Relaxed structures: Ge2As2Te5

The amount of Pt in Ge2As2Te5 was varied, by putting it in place of one Te atom (next to 3 As) in cells of 36 and 9 atoms. In each cell the atoms and the lattice relaxed.

Pt substituting for Te (next to 3 As) in Ge2As2Te5 (P-3m1), 5% Pt, relaxed in r2SCAN+rVV10:
{"group": "P3m1", "cell": {"a": 8.239, "c": 16.366}, "sites": [["As", "1b", "1/3", "2/3", 0.3345], ["As", "1b", "1/3", "2/3", 0.6991], ["As", "3d", 0.2812, 0.1406, 0.3535], ["As", "3d", 0.3199, 0.16, 0.6622], ["Ge", "1a", 0, 0, 0.1184], ["Ge", "1c", "2/3", "1/3", 0.9064], ["Ge", "3d", 0.1679, 0.3359, 0.8933], ["Ge", "3d", 0.503, 0.0059, 0.1195], ["Pt", "1a", 0, 0, 0.4495], ["Te", "1a", 0, 0, 0.7716], ["Te", "1b", "1/3", "2/3", 0.9863], ["Te", "1c", "2/3", "1/3", 0.2097], ["Te", "1c", "2/3", "1/3", 0.5702], ["Te", "3d", 0.0003, 0.5001, 0.7757], ["Te", "3d", 0.1519, 0.3039, 0.5586], ["Te", "3d", 0.1654, 0.3308, 0.2109], ["Te", "3d", 0.3317, 0.1658, 0.9909], ["Te", "3d", 0.5012, 0.0024, 0.4202]]}

Pt substituting for Te (next to 3 As) in Ge2As2Te5 (P-3m1), 5% Pt, relaxed in rVV10:
{"group": "P3m1", "cell": {"a": 8.441, "c": 16.746}, "sites": [["As", "1b", "1/3", "2/3", 0.3379], ["As", "1b", "1/3", "2/3", 0.6956], ["As", "3d", 0.2822, 0.1411, 0.3542], ["As", "3d", 0.3208, 0.1604, 0.6607], ["Ge", "1a", 0, 0, 0.12], ["Ge", "1c", "2/3", "1/3", 0.9058], ["Ge", "3d", 0.1678, 0.3357, 0.8942], ["Ge", "3d", 0.5034, 0.0068, 0.122], ["Pt", "1a", 0, 0, 0.4488], ["Te", "1a", 0, 0, 0.7683], ["Te", "1b", "1/3", "2/3", 0.9863], ["Te", "1c", "2/3", "1/3", 0.2123], ["Te", "1c", "2/3", "1/3", 0.5685], ["Te", "3d", 0.0012, 0.5006, 0.7718], ["Te", "3d", 0.1521, 0.3042, 0.5583], ["Te", "3d", 0.165, 0.3299, 0.2123], ["Te", "3d", 0.3323, 0.1662, 0.9903], ["Te", "3d", 0.501, 0.002, 0.4217]]}

Pt substituting for Te (next to 3 As) in Ge2As2Te5 (P-3m1), 20% Pt, relaxed in r2SCAN+rVV10:
9
Lattice="4.0794 0 0 -2.0397 3.5328 0 0 0 15.5776" pbc="T T T"
Ge 0 2.355 2.017
Te 2.04 1.178 3.458
As 0 0 5.874
Pt 0 2.355 6.988
Te 2.04 1.178 8.342
As 0 0 10.292
Te 0 2.355 11.735
Ge 2.04 1.178 13.87
Te 0 0 15.312

Pt substituting for Te (next to 3 As) in Ge2As2Te5 (P-3m1), 20% Pt, relaxed in rVV10:
9
Lattice="4.1718 0 0 -2.0859 3.6129 0 0 0 16.1191" pbc="T T T"
Ge 0 2.409 2.132
Te 2.086 1.204 3.605
As 0 0 6.078
Pt 0 2.409 7.208
Te 2.086 1.204 8.614
As 0 0 10.619
Te 0 2.409 12.085
Ge 2.086 1.204 14.391
Te 0 0 15.862
